Relaxed structures: Cd2AsI

A second layer was laid on a sheet of Cd2AsI, in different stackings. The atoms and the in-plane lattice relaxed, and the threefold axis kept the layers from sliding.

A sheet of Cd2AsI, relaxed in PBE+D3(BJ) (Quantum ESPRESSO):
4
Lattice="4.5049 0 0 -2.2525 3.9014 0 0 0 17.2589" pbc="T T F"
I 0 0 6.538
Cd 2.252 1.3 8.091
Cd 0 0 10.664
As 2.252 1.3 10.659

A sheet of Cd2AsI, two layers, parallel, I over As, relaxed in PBE+D3(BJ) (Quantum ESPRESSO):
8
Lattice="4.4995 0 0 -2.2497 3.8967 0 0 0 24.9494" pbc="T T F"
I 0 2.598 6.459
Cd 0 0 8.01
As 0 0 10.579
Cd 0 2.598 10.634
I 0 0 14.361
Cd 2.25 1.299 15.913
Cd 0 0 18.474
As 2.25 1.299 18.481

A sheet of Cd2AsI, two layers, parallel, I over a hollow, relaxed in PBE+D3(BJ) (Quantum ESPRESSO):
8
Lattice="4.5033 0 0 -2.2517 3.9 0 0 0 24.2494" pbc="T T F"
I 0 2.6 6.433
Cd 0 0 7.982
As 0 0 10.55
Cd 0 2.6 10.576
I 2.252 1.3 13.7
Cd 0 2.6 15.247
Cd 2.252 1.3 17.808
As 0 2.6 17.815

A sheet of Cd2AsI, two layers, turned 180°, I over As, relaxed in PBE+D3(BJ) (Quantum ESPRESSO):
8
Lattice="4.4987 0 0 -2.2493 3.896 0 0 0 24.9494" pbc="T T F"
I 0 2.597 6.456
Cd 0 0 8.007
As 0 0 10.577
Cd 0 2.597 10.632
I 0 0 14.363
Cd 0 2.597 15.915
Cd 0 0 18.476
As 0 2.597 18.483

A sheet of Cd2AsI, two layers, turned 180°, I over a hollow, relaxed in PBE+D3(BJ) (Quantum ESPRESSO):
8
Lattice="4.5013 0 0 -2.2507 3.8982 0 0 0 24.2494" pbc="T T F"
I 0 2.599 6.427
Cd 0 0 7.976
As 0 0 10.542
Cd 0 2.599 10.584
I 2.251 1.299 13.704
Cd 0 0 15.25
As 0 0 17.818
Cd 2.251 1.299 17.81
